Relaxed structures: ZnCdC2O6

The amount of Ga in ZnCdC2O6 was varied, by putting it in place of one C atom in cells of 40 and 20 atoms. In each cell the atoms and the lattice relaxed.

Ga substituting for C in ZnCdC2O6 (R-3), 12.5% Ga, relaxed in PBEsol (VASP) (doubtful):
{"group": "R3", "cell": {"a": 9.74, "c": 15.576}, "sites": [["C", "3a", 0, 0, 0.2449], ["C", "9b", 0.157, 0.8232, 0.0888], ["C", "9b", 0.1664, 0.3345, 0.577], ["Cd", "3a", 0, 0, 0.9989], ["Cd", "9b", 0.001, 0.4969, 0.0005], ["Ga", "3a", 0, 0, 0.7719], ["O", "9b", 0.0091, 0.647, 0.7537], ["O", "9b", 0.0198, 0.1874, 0.7528], ["O", "9b", 0.0389, 0.3442, 0.5809], ["O", "9b", 0.0394, 0.8417, 0.5763], ["O", "9b", 0.042, 0.2031, 0.0902], ["O", "9b", 0.1387, 0.1264, 0.2457], ["O", "9b", 0.1593, 0.6955, 0.5754], ["O", "9b", 0.1863, 0.4708, 0.0878], ["Zn", "3a", 0, 0, 0.5013], ["Zn", "9b", 0.1653, 0.3452, 0.8321]]}

Ga substituting for C in ZnCdC2O6 (R-3), 25% Ga, relaxed in PBEsol (VASP):
20
Lattice="2.4471 -4.2386 0 -2.4471 -4.2386 0 0 -2.8257 -10.4763" pbc="T T T"
O 0.845 -7.197 -9.08
O -1.761 -5.61 -9.08
O 0.916 -4.147 -9.08
Ga 0 -5.651 -8.987
Zn 0 -8.477 -7.802
O -1.148 -7.109 -6.559
O 1.836 -5.917 -6.559
O -0.688 -3.928 -6.559
C 0 -2.826 -6.575
Cd 0 -5.651 -5.174
O 0.737 -7.411 -3.861
O -1.892 -5.41 -3.861
O 1.155 -4.133 -3.861
C 0 -8.477 -3.849
Zn 0 -2.826 -2.667
O -0.763 -6.7 -1.451
O 1.29 -5.787 -1.451
C 0 -5.651 -1.459
O -0.527 -4.466 -1.451
Cd 0 -8.477 -0.16
